Ti4CP2N (P-3m1)

Ti4CP2N was modelled from Ti4CSb2N (P-3m1) by replacing Sb by P.

Our DFT code relaxed the cell in r2SCAN, with our DFT code's soft PAW datasets, plane waves to 500 eV, Gaussian smearing of 0.1 eV. A copy was also relaxed with PBEsol (our DFT code).

Computing times, on virtual CPUs of a shared AMD EPYC server
Method | k-points | One run
r2SCAN (our DFT code) | 14×14×3 | 37 s on 1 CPU
PBEsol (our DFT code) | 14×14×3 | 23 s on 1 CPU
mBEEF (VASP) | 14×14×3 | not given
r2SCAN+SOC (our DFT code) | 14×14×3 | 68 s on 1 CPU
HSE06 (our DFT code) | 11×11×3 | 32 s on 4 CPUs
HSEsol (our DFT code) | 11×11×3 | 30 s on 4 CPUs
One run is the wall time to compute the 8-atom cell from scratch, at fixed geometry with those k-points, plus any analysis of its bands, orbitals and charges, which differs between methods.

The formation energy's elemental references include diamond-cubic C and orthorhombic P. The resistivity is only the part that phonons cause in a perfect, ordered crystal, by the Boltzmann equation with harmonic phonons and no thermal expansion. In tests, half of 74 compounds measured 1.1 to 2 times r2SCAN's value, or 1.2 to 2.1 times PBEsol's, in part from their defects. A quarter measured more, carbides often several times as much, and a few about a third less than was computed. The mean over directions is the inverse of the mean conductivity, and is near a polycrystal's value.

data_Ti4CP2N
_symmetry_space_group_name_H-M 'P-3m1'
_symmetry_Int_Tables_number 164
_cell_length_a 3.174
_cell_length_b 3.174
_cell_length_c 11.344
_cell_angle_alpha 90
_cell_angle_beta 90
_cell_angle_gamma 120
loop_
_atom_site_label
_atom_site_fract_x
_atom_site_fract_y
_atom_site_fract_z
C1 0 0 0
N1 0 0 0.5
Ti1 0.3333 0.6667 0.1021
Ti2 0.3333 0.6667 0.4013
P1 0.6667 0.3333 0.2528

Property | r2SCAN | PBEsol
Formation energy (eV/atom) | −1.374 | −1.350
Volume per atom (Å³) | 12.37 | 12.04
Resistivity from phonons at 300 K (mean over directions), in μΩ cm | 28.2 | 29.3
Bulk modulus (GPa) | n/a | 206

It has no band gap in r2SCAN, and the states at the Fermi level are mainly Ti d. It has none in HSE06 or HSEsol either.

At 0 K, r2SCAN finds no imaginary vibration in a supercell of 400 atoms.